Relaxed structures: SrCu2B2O6

Biaxial strain was applied to SrCu2B2O6 in the (100) plane. Positive strain is tensile. The atoms and the rest of the lattice relaxed, so that the only stress is the imposed one.

SrCu2B2O6 (I4/mcm), +2% biaxial strain in the (100) plane, spin-polarized, not the ground state, relaxed in PBE (Quantum ESPRESSO) (doubtful):
{"group": "I222", "cell": {"a": 7.015, "b": 9.014, "c": 9.289}, "sites": [["B", "8k", 0.25, 0.2952, 0.297], ["Cu", "8k", 0.2497, 0.3859, 0.6148], ["O", "8k", 0.2496, 0.4005, 0.4031], ["O", "8k", 0.2498, 0.3557, 0.8278], ["O", "8k", 0.2499, 0.1714, 0.6502], ["Sr", "2c", 0, 0, 0.5], ["Sr", "2d", 0, 0.5, 0]]}

SrCu2B2O6 (I4/mcm), +3% biaxial strain in the (100) plane, spin-polarized, not the ground state, relaxed in PBE (Quantum ESPRESSO) (doubtful):
{"group": "I222", "cell": {"a": 7.084, "b": 8.977, "c": 9.38}, "sites": [["B", "8k", 0.25, 0.2019, 0.7998], ["Cu", "8k", 0.2495, 0.3827, 0.618], ["O", "8k", 0.2495, 0.4037, 0.406], ["O", "8k", 0.2497, 0.3531, 0.8302], ["O", "8k", 0.2497, 0.1679, 0.6545], ["Sr", "2c", 0, 0, 0.5], ["Sr", "2d", 0, 0.5, 0]]}

SrCu2B2O6 (I4/mcm), +3% biaxial strain in the (100) plane, other dimensions held, spin-polarized, not the ground state, relaxed in PBE (Quantum ESPRESSO) (doubtful):
{"group": "I222", "cell": {"a": 7.084, "b": 9.107, "c": 9.38}, "sites": [["B", "8k", 0.25, 0.2016, 0.7999], ["Cu", "8k", 0.2499, 0.3829, 0.6181], ["O", "8k", 0.2499, 0.4039, 0.4054], ["O", "8k", 0.2499, 0.3511, 0.8305], ["O", "8k", 0.2499, 0.1691, 0.6543], ["Sr", "2c", 0, 0, 0.5], ["Sr", "2d", 0, 0.5, 0]]}
